Trigonal Ga2PCl from first principles

The starting structure is that of GaSe (P6_3mc), with Se replaced by equal parts of P and Cl in one ordered arrangement.

How was it computed?
The geometry is from rev-vdW-DF2 (VASP, 450 eV cutoff) under symmetry constraints.

Computing times, on virtual CPUs of a shared server
Method | k-points | One run
rev-vdW-DF2 (VASP) | 9×9×1 | 2.3 min on 12 CPUs
revTPSS (VASP) | 9×9×1 | 14 min on 4 CPUs
One run is the wall time to compute the 16-atom cell from scratch, at fixed geometry with those k-points, plus any analysis of its bands, orbitals and charges, which differs between methods.

A machine-learned potential finds that this structure, once disturbed, distorts and gains at least 193 meV per atom. The density of states is a broadened average over interpolated bands, and can be 20% or more from the value at the Fermi level itself. The formation energy's elemental references include orthorhombic P.

Where are the atoms?
The crystal is trigonal (P3m1). Its primitive cell in POSCAR format:
Ga2PCl
1.0
3.8792 0 0
-1.9396 3.3595 0
0 0 33.0233
P Cl Ga
4 4 8
Direct
0 0 0.34
0 0 0.2184
0.3333 0.6667 0.5311
0.3333 0.6667 0.4093
0 0 0.6275
0.6667 0.3333 0.922
0.6667 0.3333 0.1266
0 0 0.8326
0.3333 0.6667 0.2359
0 0 0.5136
0.6667 0.3333 0.672
0 0 0.0821
0.3333 0.6667 0.3204
0.6667 0.3333 0.7883
0 0 0.9664
0 0 0.4288

What does the calculation predict?
Property | rev-vdW-DF2
Formation energy (eV/atom) | −0.320
Volume per atom (Å³) | 26.90
Density of states within 0.4 eV of E_F (states/eV per atom) | 0.16

It has no band gap in rev-vdW-DF2, and the states at the Fermi level are mainly P p.